RuAg3 (P-6m2)

This crystal was modelled from RuRh3 (P-6m2) by replacing Rh by Ag.

We optimised the atoms and lattice with plane-wave PBEsol in our DFT code, keeping the symmetry. We then ran the hybrid HSE06 (our DFT code) and r2SCAN+SOC (VASP) on the result.

Computing times, on virtual CPUs of a shared AMD EPYC server
Method | k-points | One run
PBEsol (our DFT code) | 17×17×5 | 57 s on 1 CPU
r2SCAN (Quantum ESPRESSO) | 17×17×5 | not given
r2SCAN+SOC (VASP) | 17×17×5 | not given
HSE06 (our DFT code) | 14×14×4 | 2.6 min on 8 CPUs
HISS (our DFT code) | 14×14×4 | 3 min on 8 CPUs
PBEsol+DMFT (w2dynamics) | 26×26×6 | not given
One run is the wall time to compute the 4-atom cell from scratch, at fixed geometry with those k-points, plus any analysis of its bands, orbitals and charges, which differs between methods. DMFT's k-points and times are for primitive cells, which can have fewer atoms, and one run covers its bands and all the iterations of its loop.

HSE06 tends to make a metal's bands too wide and its moments too large, so a GGA is often nearer to measurement. The density of states is a broadened average over interpolated bands, and can be 20% or more from the value at the Fermi level itself. Bulk RuAg3 was computed with parallel spins. At its relaxed geometry under PBEsol, one antiparallel start ends within 15 meV per magnetic atom, so the true order is left open.

The crystal is hexagonal (P-6m2). Its primitive cell in fractional coordinates:
a, b, c = 2.767, 2.767, 9.483 Å; α, β, γ = 90°, 90°, 120°
Ru 0 0 0
Ag 0 0 0.5
Ag 0.3333 0.6667 0.2451
Ag 0.3333 0.6667 0.7549

Property | Method and value
Formation energy (eV/atom) | PBEsol gives 0.318
Spin moment per atom (μB) | PBEsol gives 0.15, HSE06 gives 0.35, r2SCAN+SOC gives 0.33
Volume per atom (Å³) | PBEsol gives 15.72
Bulk modulus (GPa) | PBEsol gives 156
Density of states at E_F (states/eV per atom) | PBEsol gives 0.77, HSE06 gives 0.38, r2SCAN+SOC gives 0.51
Shear modulus (GPa) | PBEsol gives 51

It has no band gap in PBEsol, and the states at the Fermi level are mainly Ru d. It has none in HSE06 or HISS either. With 22×22×6 k-points in place of 17×17×5, PBEsol gives a spin moment per atom of 0.20 μB. The machine-learned potential SevenNet-0 disagrees on the shear modulus, giving 16 GPa. Dynamical mean-field theory (PBEsol+DMFT in w2dynamics; U = 4.7 eV and J = 0.62 eV on Ru d) describes the paramagnet at 600 K. Such results depend on U and J. The paramagnet is a Fermi liquid. It has a mass enhancement of 1.6 and no large unscreened d moment.

At 0 K, PBEsol finds no imaginary vibration at the zone centre, though the machine-learned potential SevenNet-0 finds it unstable, with imaginary vibration in a supercell of 64 atoms (down to 40i cm⁻¹). In PBEsol it is unstable against its elements.